Relaxed structures: Ti2Ta2Zn

Films of Ti2Ta2Zn were cut with (001) or (010) faces. Each has the bulk's composition, and bare surfaces. Indices refer to the conventional cell of the ordered crystal (Fmmm). The in-plane lattice was held at the bulk's, and all atoms relaxed.

Ti2Ta2Zn (Fmmm), relaxed in PBEsol:
{"group": "Fmmm", "cell": {"a": 3.458, "b": 4.346, "c": 21.935}, "sites": [["Ta", "8i", 0, 0, 0.1958], ["Ti", "8i", 0, 0, 0.4035], ["Zn", "4a", 0, 0, 0]]}

Ti2Ta2Zn (Fmmm), relaxed in r2SCAN+SOC:
{"group": "Fmmm", "cell": {"a": 3.558, "b": 4.337, "c": 21.904}, "sites": [["Ta", "8i", 0, 0, 0.1952], ["Ti", "8i", 0, 0, 0.404], ["Zn", "4a", 0, 0, 0]]}

The (001) surface of Ti2Ta2Zn (Fmmm), 11.0 Å film, relaxed in r2SCAN:
5
Lattice="2.7992 0.0537 0 -0.5765 2.7397 0 0 0 21.5878" pbc="T T F"
Ta 1.111 1.397 6.585
Ti 0 0 8.673
Zn 1.111 1.397 10.794
Ti 0 0 12.915
Ta 1.111 1.397 15.003

The (001) surface of Ti2Ta2Zn (Fmmm), 11.0 Å film, relaxed in PBEsol:
5
Lattice="2.7771 0 0 -0.6239 2.7061 0 0 0 21.5878" pbc="T T F"
Ta 1.077 1.353 6.586
Ti 0 0 8.672
Zn 1.077 1.353 10.794
Ti 0 0 12.916
Ta 1.077 1.353 15.002

The (001) surface of Ti2Ta2Zn (Fmmm), 11.0 Å film, relaxed in r2SCAN+SOC:
5
Lattice="2.8046 0.0438 0 -0.5874 2.7427 0 0 0 21.5878" pbc="T T F"
Ta 1.109 1.393 6.591
Ti 0 0 8.672
Zn 1.109 1.393 10.794
Ti 0 0 12.915
Ta 1.109 1.393 14.997

The (010) surface of Ti2Ta2Zn (Fmmm), 8.7 Å film, relaxed in r2SCAN:
20
Lattice="11.1206 -0.0538 0 -0.5559 3.5263 0 0 0 19.5193" pbc="T T F"
Ta 6.49 1.023 6.524
Ta 4.075 2.449 6.524
Ti 2.214 0.349 6.57
Ti 8.351 3.123 6.57
Zn -0.278 1.763 6.864
Ta 4.267 0.673 8.634
Ti 8.72 1.375 8.646
Ti 1.844 2.098 8.646
Ta 6.298 2.8 8.634
Zn 0 0 8.806
Zn -0.278 1.763 10.713
Ti 2.122 0.335 10.873
Ta 6.576 1.037 10.885
Ta 3.989 2.436 10.885
Ti 8.442 3.138 10.873
Zn 0 0 12.655
Ti 8.629 1.36 12.949
Ti 1.936 2.112 12.949
Ta 4.353 0.686 12.995
Ta 6.212 2.786 12.995

The (010) surface of Ti2Ta2Zn (Fmmm), 8.7 Å film, relaxed in PBEsol:
20
Lattice="11.1032 0 0 -0.5386 3.4161 0 0 0 19.5193" pbc="T T F"
Ti 2.207 0.348 6.536
Ta 6.499 1.025 6.513
Ta 4.066 2.391 6.513
Ti 8.357 3.068 6.536
Zn -0.269 1.708 6.841
Ta 4.269 0.673 8.634
Ti 8.709 1.373 8.63
Ti 1.855 2.043 8.63
Ta 6.295 2.743 8.634
Zn 0 0 8.803
Zn -0.269 1.708 10.716
Ti 2.125 0.335 10.89
Ta 6.565 1.035 10.885
Ta 4 2.381 10.885
Ti 8.44 3.081 10.89
Zn 0 0 12.679
Ta 4.335 0.683 13.007
Ti 8.627 1.36 12.984
Ti 1.938 2.056 12.984
Ta 6.23 2.733 13.007

The (010) surface of Ti2Ta2Zn (Fmmm), 8.7 Å film, relaxed in r2SCAN+SOC:
20
Lattice="11.0928 -0.0536 0 -0.5545 3.5175 0 0 0 19.5193" pbc="T T F"
Ta 6.475 1.021 6.508
Ta 4.063 2.443 6.508
Ti 2.207 0.348 6.561
Ti 8.332 3.116 6.561
Zn -0.277 1.759 6.858
Ta 4.26 0.672 8.63
Ti 8.694 1.371 8.642
Ti 1.844 2.093 8.642
Ta 6.278 2.792 8.63
Zn 0 0 8.804
Zn -0.277 1.759 10.716
Ti 2.121 0.334 10.877
Ta 6.555 1.033 10.889
Ta 3.983 2.43 10.889
Ti 8.417 3.129 10.877
Zn 0 0 12.661
Ta 4.341 0.684 13.011
Ti 8.609 1.357 12.959
Ti 1.929 2.107 12.959
Ta 6.198 2.78 13.011
